Relaxed structures: HfZr2NbO8

Biaxial strain was applied to HfZr2NbO8 in the (110) plane. Positive strain is tensile. The atoms and the rest of the lattice relaxed, so that the only stress is the imposed one.

HfZr2NbO8 (P-4m2), -1% biaxial strain in the (110) plane, relaxed in PBEsol (Quantum ESPRESSO):
{"group": "C222", "cell": {"a": 4.991, "b": 5.066, "c": 10.119}, "sites": [["Hf", "2d", 0, 0, 0.5], ["Nb", "2a", 0, 0, 0], ["O", "4k", 0.25, 0.25, 0.1423], ["O", "4k", 0.25, 0.25, 0.3964], ["O", "4k", 0.25, 0.25, 0.6472], ["O", "4k", 0.25, 0.25, 0.9007], ["Zr", "4j", 0, 0.5, 0.2477]]}

HfZr2NbO8 (P-4m2), -2% biaxial strain in the (110) plane, relaxed in PBEsol (Quantum ESPRESSO):
{"group": "C222", "cell": {"a": 4.941, "b": 5.091, "c": 10.017}, "sites": [["Hf", "2d", 0, 0, 0.5], ["Nb", "2a", 0, 0, 0], ["O", "4k", 0.25, 0.25, 0.1404], ["O", "4k", 0.25, 0.25, 0.3945], ["O", "4k", 0.25, 0.25, 0.6453], ["O", "4k", 0.25, 0.25, 0.8989], ["Zr", "4j", 0, 0.5, 0.2477]]}

HfZr2NbO8 (P-4m2), -3% biaxial strain in the (110) plane, relaxed in PBEsol (Quantum ESPRESSO):
{"group": "C222", "cell": {"a": 4.89, "b": 5.116, "c": 9.915}, "sites": [["Hf", "2d", 0, 0, 0.5], ["Nb", "2a", 0, 0, 0], ["O", "4k", 0.25, 0.25, 0.1385], ["O", "4k", 0.25, 0.25, 0.3926], ["O", "4k", 0.25, 0.25, 0.6435], ["O", "4k", 0.25, 0.25, 0.8971], ["Zr", "4j", 0, 0.5, 0.2477]]}

HfZr2NbO8 (P-4m2), -3% biaxial strain in the (110) plane, other dimensions held, relaxed in PBEsol (Quantum ESPRESSO):
{"group": "C222", "cell": {"a": 4.89, "b": 5.042, "c": 9.915}, "sites": [["Hf", "2d", 0, 0, 0.5], ["Nb", "2a", 0, 0, 0], ["O", "4k", 0.25, 0.25, 0.137], ["O", "4k", 0.25, 0.25, 0.3911], ["O", "4k", 0.25, 0.25, 0.6419], ["O", "4k", 0.25, 0.25, 0.8956], ["Zr", "4j", 0, 0.5, 0.2477]]}
